Relaxed structures from a DFT study of Ge on P's site in AlP (F-43m)

They can include metastable forms, forms that only their symmetry keeps from distorting, and reference structures, such as a clean host or a free molecule. Many lattices were held, and may come from another functional.

A supercell with the defect (32 Al, 1 Ge and 31 P atoms, charge -1), relaxed in r2SCAN:
64
Lattice="0 10.945 0 -10.945 0 0 0 0 10.945" pbc="T T T"
Al -5.48 0.001 0
Al -2.727 2.736 0
Al -10.944 5.465 0
Al -5.465 5.48 0.002
Al -8.209 8.218 0
Al -2.743 8.202 0.002
Ge -9.577 1.367 1.369
P -4.105 1.368 1.369
P -6.822 4.123 1.361
P -1.388 4.123 1.376
P -9.577 6.84 1.369
P -4.105 6.84 1.369
P -6.822 9.557 1.376
P -1.388 9.557 1.361
Al -2.727 0.001 2.735
Al -5.48 2.736 2.735
Al -0.01 2.748 2.747
Al -8.209 5.465 2.735
Al -2.743 5.48 2.733
Al -10.944 8.218 2.735
Al -5.465 8.202 2.733
Al -8.197 10.934 2.747
P -6.822 1.36 4.124
P -1.388 1.375 4.124
P -9.585 4.123 4.124
P -4.106 4.105 4.105
P -6.841 6.839 4.105
P -1.369 6.841 4.105
P -9.57 9.557 4.124
P -4.104 9.576 4.105
Al -10.944 0.001 5.464
Al -5.465 0.003 5.479
Al -8.209 2.736 5.464
Al -2.743 2.734 5.479
Al -10.942 5.48 5.479
Al -5.474 5.471 5.47
Al -8.211 8.202 5.479
Al -2.734 8.211 5.47
P -9.577 1.368 6.841
P -4.105 1.368 6.841
P -6.84 4.105 6.84
P -1.369 4.105 6.842
P -9.577 6.84 6.841
P -4.105 6.84 6.841
P -6.84 9.576 6.842
P -1.369 9.576 6.84
Al -8.209 0.001 8.217
Al -2.743 0.003 8.201
Al -10.944 2.736 8.217
Al -5.465 2.734 8.201
Al -8.211 5.48 8.201
Al -2.734 5.471 8.21
Al -10.942 8.202 8.201
Al -5.474 8.211 8.21
P -6.822 1.375 9.558
P -1.388 1.36 9.558
P -9.57 4.123 9.558
P -4.104 4.105 9.577
P -6.84 6.841 9.577
P -1.369 6.839 9.577
P -9.585 9.557 9.558
P -4.106 9.576 9.577
Al -8.197 2.748 10.934
Al -0.01 10.934 10.934

A supercell with the defect (108 Al, 1 Ge and 107 P atoms, charge -1), relaxed in r2SCAN:
216
Lattice="0 16.4175 0 -16.4175 0 0 0 0 16.4175" pbc="T T T"
Al -10.958 0.001 0.001
Al -5.468 0.001 0
Al -8.213 2.735 0.001
Al -2.723 2.736 0.001
Al -10.934 5.484 0.004
Al -5.472 5.472 -0.001
Al 0.001 5.46 0.001
Al -13.682 8.205 0.001
Al -8.205 8.213 -0.001
Al -2.736 8.209 -0.001
Al -10.945 10.945 -0.001
Al -5.477 10.941 -0.001
Al 0.001 10.949 0
Al -13.682 13.694 0.001
Al -8.209 13.682 -0.001
Al -2.747 13.67 0.004
Ge -15.05 1.367 1.369
P -9.58 1.368 1.368
P -4.101 1.368 1.368
P -12.291 4.127 1.36
P -6.841 4.104 1.368
P -1.392 4.128 1.377
P -15.05 6.837 1.368
P -9.566 6.852 1.369
P -4.116 6.852 1.367
P -12.313 9.577 1.368
P -6.841 9.577 1.368
P -1.368 9.577 1.368
P -15.049 12.316 1.368
P -9.565 12.301 1.367
P -4.116 12.302 1.369
P -12.29 15.026 1.377
P -6.841 15.05 1.368
P -1.391 15.027 1.359
Al -8.213 0.001 2.736
Al -2.723 0.001 2.735
Al -10.958 2.735 2.736
Al -5.468 2.736 2.735
Al -0.013 2.75 2.749
Al -13.682 5.46 2.736
Al -8.209 5.472 2.737
Al -2.748 5.484 2.732
Al -10.945 8.208 2.737
Al -5.477 8.213 2.737
Al 0.001 8.205 2.736
Al -13.682 10.949 2.735
Al -8.204 10.941 2.737
Al -2.736 10.946 2.737
Al -10.933 13.67 2.732
Al -5.472 13.682 2.737
Al 0.001 13.695 2.735
Al -13.667 16.405 2.749
P -12.29 1.359 4.128
P -6.841 1.368 4.104
P -1.391 1.378 4.127
P -15.058 4.128 4.128
P -9.577 4.103 4.104
P -4.108 4.108 4.108
P -12.314 6.841 4.104
P -6.841 6.842 4.106
P -1.372 6.844 4.108
P -15.049 9.577 4.104
P -9.576 9.576 4.106
P -4.106 9.578 4.106
P -12.31 12.31 4.108
P -6.84 12.312 4.106
P -1.367 12.313 4.103
P -15.04 15.027 4.127
P -9.574 15.046 4.108
P -4.104 15.051 4.103
Al -10.933 0.004 5.484
Al -5.472 -0.001 5.472
Al 0.001 0.001 5.459
Al -13.682 2.736 5.46
Al -8.209 2.737 5.472
Al -2.747 2.732 5.484
Al -16.413 5.484 5.484
Al -10.947 5.471 5.471
Al -5.473 5.473 5.473
Al -13.68 8.209 5.472
Al -8.209 8.208 5.473
Al -2.736 8.21 5.473
Al -10.945 10.944 5.473
Al -5.471 10.946 5.473
Al -0.001 10.946 5.472
Al -13.685 13.67 5.484
Al -8.208 13.681 5.473
Al -2.734 13.684 5.47
P -15.049 1.368 6.837
P -12.314 4.103 6.841
P -6.841 4.106 6.842
P -1.372 4.108 6.844
P -9.577 6.84 6.84
P -4.105 6.842 6.842
P -12.311 9.576 6.842
P -6.841 9.577 6.841
P -1.37 9.578 6.842
P -9.576 12.312 6.842
P -4.104 12.314 6.84
P -12.31 15.046 6.844
P -6.84 15.048 6.842
P -1.367 15.051 6.84
P -9.565 1.369 6.853
P -4.116 1.367 6.852
P -15.049 6.852 6.853
P -15.05 12.302 6.852
Al -13.682 0.001 8.205
Al -8.204 -0.001 8.213
Al -2.736 -0.001 8.208
Al -10.945 2.737 8.209
Al -5.477 2.737 8.213
Al 0.001 2.736 8.205
Al -13.68 5.472 8.209
Al -8.21 5.473 8.208
Al -2.736 5.473 8.21
Al -10.944 8.208 8.208
Al -5.472 8.209 8.209
Al -0.001 8.213 8.213
Al -13.68 10.941 8.213
Al -8.209 10.945 8.209
Al -2.737 10.946 8.208
Al -10.945 13.681 8.21
Al -5.471 13.681 8.208
Al -0.001 13.682 8.208
P -12.313 1.368 9.577
P -6.841 1.368 9.577
P -1.368 1.368 9.577
P -15.05 4.104 9.577
P -9.576 4.106 9.577
P -4.106 4.106 9.578
P -12.312 6.842 9.577
P -6.841 6.841 9.577
P -1.37 6.842 9.578
P -15.049 9.577 9.577
P -9.576 9.577 9.577
P -4.105 9.577 9.577
P -12.311 12.312 9.578
P -6.841 12.313 9.577
P -1.37 12.312 9.576
P -15.049 15.05 9.577
P -9.576 15.048 9.578
P -4.106 15.048 9.576
Al -10.945 -0.001 10.945
Al -5.477 -0.001 10.941
Al 0.001 0.001 10.949
Al -13.682 2.735 10.949
Al -8.205 2.737 10.941
Al -2.736 2.737 10.945
Al -10.945 5.473 10.944
Al -5.472 5.473 10.946
Al -0.001 5.472 10.945
Al -13.68 8.213 10.941
Al -8.209 8.209 10.945
Al -2.737 8.208 10.946
Al -10.944 10.946 10.946
Al -5.472 10.945 10.945
Al -0.001 10.941 10.941
Al -13.68 13.682 10.945
Al -8.209 13.681 10.946
Al -2.736 13.681 10.944
P -15.05 1.368 12.317
P -9.566 1.367 12.302
P -4.116 1.369 12.301
P -12.31 4.107 12.31
P -6.84 4.106 12.312
P -1.367 4.103 12.313
P -9.576 6.841 12.312
P -4.104 6.84 12.314
P -15.05 6.852 12.302
P -12.312 9.577 12.312
P -6.841 9.577 12.313
P -1.37 9.576 12.312
P -15.049 12.301 12.301
P -9.577 12.313 12.314
P -4.105 12.312 12.312
P -6.841 15.048 12.312
P -1.372 15.046 12.31
P -12.314 15.05 12.313
Al -13.682 0.001 13.694
Al -8.209 -0.001 13.681
Al -2.748 0.004 13.669
Al -10.934 2.732 13.67
Al -5.472 2.737 13.682
Al 0.001 2.735 13.694
Al -13.686 5.484 13.67
Al -8.208 5.473 13.681
Al -2.734 5.471 13.683
Al -10.945 8.209 13.681
Al -5.472 8.208 13.681
Al -0.001 8.208 13.682
Al -13.68 10.945 13.682
Al -8.21 10.946 13.681
Al -2.736 10.944 13.681
Al -16.413 13.67 13.669
Al -10.947 13.683 13.683
Al -5.473 13.681 13.681
P -12.291 1.376 15.027
P -6.841 1.368 15.05
P -1.392 1.359 15.026
P -15.041 4.127 15.027
P -9.574 4.107 15.046
P -12.31 6.843 15.046
P -6.84 6.842 15.048
P -15.05 9.577 15.05
P -9.576 9.577 15.048
P -4.106 9.576 15.048
P -6.841 12.312 15.048
P -1.372 12.31 15.046
P -15.058 15.026 15.026
P -4.108 15.046 15.046
P -4.105 4.103 15.05
P -1.367 6.841 15.05
P -12.314 12.313 15.05
P -9.577 15.05 15.05
Al -13.669 2.748 16.405
Al -0.013 16.405 16.403

A supercell with the defect (32 Al, 1 Ge and 31 P atoms, charge -1), relaxed in HSE06 with r2SCAN's correction to the forces for the k-mesh:
64
Lattice="0 10.9393 0 -10.9393 0 0 0 0 10.9393" pbc="T T T"
Al -5.478 0.002 0
Al -2.726 2.734 0
Al -10.938 5.461 0.001
Al -5.462 5.478 0.002
Al -8.205 8.214 0
Al -2.742 8.198 0.002
Ge -9.572 1.367 1.368
P -4.103 1.367 1.368
P -6.818 4.122 1.36
P -1.387 4.121 1.376
P -9.572 6.837 1.368
P -4.103 6.837 1.368
P -6.818 9.552 1.376
P -1.388 9.552 1.36
Al -2.726 0.001 2.733
Al -5.478 2.734 2.733
Al -0.011 2.747 2.746
Al -8.205 5.461 2.733
Al -2.742 5.477 2.732
Al -10.938 8.214 2.733
Al -5.462 8.198 2.732
Al -8.192 10.928 2.746
P -6.818 1.359 4.122
P -1.388 1.375 4.123
P -9.58 4.121 4.122
P -4.104 4.102 4.103
P -6.837 6.835 4.103
P -1.368 6.838 4.103
P -9.565 9.552 4.123
P -4.102 9.571 4.103
Al -10.938 0.001 5.461
Al -5.462 0.003 5.476
Al -8.205 2.734 5.46
Al -2.742 2.733 5.476
Al -10.936 5.477 5.476
Al -5.471 5.468 5.467
Al -8.206 8.198 5.476
Al -2.732 8.207 5.467
P -9.572 1.367 6.838
P -4.103 1.367 6.838
P -6.837 4.102 6.836
P -1.368 4.102 6.839
P -9.572 6.837 6.838
P -4.103 6.837 6.838
P -6.837 9.571 6.839
P -1.368 9.571 6.836
Al -8.205 0.002 8.213
Al -2.742 0.003 8.197
Al -10.938 2.734 8.213
Al -5.462 2.733 8.197
Al -8.206 5.478 8.197
Al -2.732 5.468 8.206
Al -10.936 8.198 8.197
Al -5.471 8.207 8.206
P -6.818 1.375 9.553
P -1.387 1.359 9.553
P -9.564 4.121 9.553
P -4.101 4.102 9.572
P -6.837 6.838 9.572
P -1.368 6.835 9.572
P -9.58 9.552 9.553
P -4.104 9.571 9.572
Al -8.192 2.747 10.927
Al -0.011 10.928 10.927

A supercell with the defect (32 Al, 1 Ge and 31 P atoms, charge -1), relaxed in PBEsol with r2SCAN's correction to the forces for the k-mesh:
64
Lattice="0 10.9427 0 -10.9427 0 0 0 0 10.9427" pbc="T T T"
Al -5.48 0.001 0.001
Al -2.726 2.735 0.001
Al -10.941 5.463 0.001
Al -5.463 5.479 0.002
Al -8.208 8.216 0.001
Al -2.743 8.2 0.002
Ge -9.576 1.367 1.369
P -4.104 1.367 1.368
P -6.821 4.122 1.36
P -1.388 4.123 1.377
P -9.575 6.839 1.368
P -4.104 6.839 1.368
P -6.82 9.554 1.377
P -1.387 9.555 1.359
Al -2.725 0.002 2.734
Al -5.48 2.735 2.734
Al -0.013 2.751 2.749
Al -8.208 5.463 2.734
Al -2.743 5.48 2.733
Al -10.941 8.217 2.734
Al -5.462 8.199 2.733
Al -8.192 10.929 2.749
P -6.82 1.359 4.124
P -1.388 1.376 4.123
P -9.584 4.123 4.124
P -4.105 4.103 4.104
P -6.84 6.837 4.104
P -1.368 6.841 4.104
P -9.566 9.555 4.123
P -4.102 9.575 4.104
Al -10.941 0.002 5.461
Al -5.462 0.003 5.479
Al -8.208 2.735 5.462
Al -2.743 2.734 5.479
Al -10.94 5.48 5.479
Al -5.473 5.47 5.469
Al -8.209 8.2 5.479
Al -2.733 8.21 5.469
P -9.575 1.367 6.84
P -4.104 1.368 6.84
P -6.84 4.103 6.839
P -1.369 4.103 6.841
P -9.575 6.838 6.84
P -4.104 6.839 6.84
P -6.839 9.574 6.841
P -1.368 9.575 6.838
Al -8.208 0.001 8.216
Al -2.743 0.003 8.198
Al -10.941 2.735 8.216
Al -5.463 2.734 8.199
Al -8.209 5.479 8.199
Al -2.734 5.47 8.209
Al -10.94 8.199 8.198
Al -5.473 8.209 8.209
P -6.82 1.376 9.556
P -1.388 1.359 9.556
P -9.567 4.122 9.556
P -4.103 4.103 9.575
P -6.84 6.84 9.575
P -1.369 6.837 9.575
P -9.584 9.554 9.555
P -4.105 9.574 9.575
Al -8.193 2.749 10.929
Al -0.013 10.929 10.928
